Relaxed structures: MnO2

In MnO2, every Mn atom was replaced by V, Ge or Pt. Each began in the structure of MnO2, and the atoms and the lattice relaxed within its symmetry.

PtO2 (Pnnm), relaxed in PBEsol (VASP):
{"group": "Pnnm", "cell": {"a": 4.462, "b": 4.547, "c": 3.15}, "sites": [["O", "4g", 0.1366, 0.7591, 0.5], ["Pt", "2a", 0, 0, 0]]}

VO2 (Pnnm), held on the lattice of MnO2, spin-polarized, relaxed in PBEsol (VASP):
{"group": "Pnnm", "cell": {"a": 4.312, "b": 4.432, "c": 2.831}, "sites": [["O", "4g", 0.222, 0.8191, 0.5], ["V", "2a", 0, 0, 0]]}
